Crystal record: In2ScAl2N5 (I-4m2)

In2ScAl2N5 was derived from In2GaAl2N5 (I-4m2; itself made from AlN by substitution) by replacing Ga by Sc.

r2SCAN: meta-GGA DFT (VASP), gave the structure
PBEsol: plane-wave DFT (VASP), relaxed for itself
PET-OMAD-S: machine-learned potential, relaxed for itself

Computing times, on virtual CPUs of a shared Intel Xeon server
Method | k-points | One run
r2SCAN (VASP) | 8×8×8 | 5.6 min on 1 CPU
PBEsol (VASP) | 8×8×8 | 2.9 min on 1 CPU
r2SCAN+rVV10 (VASP) | 8×8×8 | 5.5 min on 2 CPUs
PET-OMAD-S | n/a | under 1 s on 1 CPU
One run is the wall time to compute the 10-atom cell from scratch, at fixed geometry with those k-points, plus any analysis of its bands, orbitals and charges, which differs between methods.

data_In2ScAl2N5
_symmetry_space_group_name_H-M 'I-4m2'
_symmetry_Int_Tables_number 119
_cell_length_a 3.334
_cell_length_b 3.334
_cell_length_c 23.68
_cell_angle_alpha 90
_cell_angle_beta 90
_cell_angle_gamma 90
loop_
_atom_site_label
_atom_site_fract_x
_atom_site_fract_y
_atom_site_fract_z
N1 0 0.5 0.25
N2 0.5 0 0.1362
N3 0 0.5 0.0533
Al1 0 0 0.4047
Sc1 0 0 0
In1 0 0 0.1935

Sc has 4 N at 2.09 Å; Al has 4 N at 1.93 to 1.94 Å; In has 4 N at 2.14 to 2.15 Å.

At 0 K, PET-OMAD-S finds no imaginary vibration in a supercell of 40 atoms.

Property | r2SCAN | PBEsol | PET-OMAD-S
Band gap (eV) | 1.51 | 1.12 | n/a
Formation energy (eV/atom) | −1.000 | −0.875 | −0.873
Volume per atom (Å³) | 13.16 | 13.09 | 13.08
Bulk modulus (GPa) | n/a | n/a | 158
Harmonic-mean electron mass (m_e) | 0.236 | 0.206 | n/a
Harmonic-mean hole mass (m_e) | 0.89 | 0.86 | n/a

In r2SCAN the gap is nearly direct; the valence edge is mainly N p; the conduction edge is mainly N s and In s.